TaZrNbN3 (P3m1)

TaZrNbN3 was built from HfZrTiN3 (P3m1; itself made from HfN by substitution) by replacing Ti by Nb, then replacing Hf by Ta.

Structure relaxed by PBE in a DFT program. Relaxed separately: the machine-learned potential PET-OMat-S and r2SCAN.

Computing times, on virtual CPUs of a shared Intel Xeon (Granite Rapids) server
Method | k-points | One run
PBE | 13×13×5 | 54 s on 1 CPU
r2SCAN | 13×13×5 | 30 s on 1 CPU
PET-OMat-S | n/a | under 1 s on 1 CPU
One run is the wall time to compute the 6-atom cell from scratch, at fixed geometry with those k-points, plus any analysis of its bands, orbitals and charges, which differs between methods.

A machine-learned potential finds that this structure, once disturbed, distorts and gains at least 26 meV per atom. The density of states is a broadened average over interpolated bands, and can be 20% or more from the value at the Fermi level itself.

The crystal is trigonal (P3m1). Its primitive cell in JSON:
{"lattice_angstrom": [[3.167, 0.0, 0.0], [-1.5835, 2.7427, 0.0], [0.0, 0.0, 7.7329]], "species": ["N", "N", "N", "Nb", "Zr", "Ta"], "fractional": [[0.3333, 0.6667, 0.1741], [0.0, 0.0, 0.5056], [0.6667, 0.3333, 0.8213], [0.6667, 0.3333, 0.3364], [0.0, 0.0, 0.0005], [0.3333, 0.6667, 0.662]]}

Formation energy (eV/atom): PBE gives −1.190, PET-OMat-S gives −1.229, r2SCAN gives −1.356
Volume per atom (Å³): PBE gives 11.20, PET-OMat-S gives 11.31, r2SCAN gives 11.10
Bulk modulus (GPa): PET-OMat-S gives 282
Density of states within 0.4 eV of E_F (states/eV per atom): PBE gives 0.41, r2SCAN gives 0.39

It has no band gap in PBE.

At 0 K, PET-OMat-S finds it unstable, with imaginary vibration in a supercell of 24 atoms (down to 181i cm⁻¹).